Relaxed structures: B3V3N8

In B3V3N8, every V atom was replaced by Nb, Ta or Bi. Each began in the structure of B3V3N8, and the atoms and the lattice relaxed within its symmetry.

B3Nb3N8 (P-6), held on the lattice of B3V3N8, relaxed in PBEsol (VASP):
{"group": "P-6", "cell": {"a": 7.429, "c": 2.803}, "sites": [["B", "3k", 0.1489, 0.4545, 0.5], ["N", "1d", "1/3", "2/3", 0.5], ["N", "1e", "2/3", "1/3", 0], ["N", "3j", 0.0213, 0.4166, 0], ["N", "3k", 0.0656, 0.777, 0.5], ["Nb", "3j", 0.3767, 0.2518, 0]]}
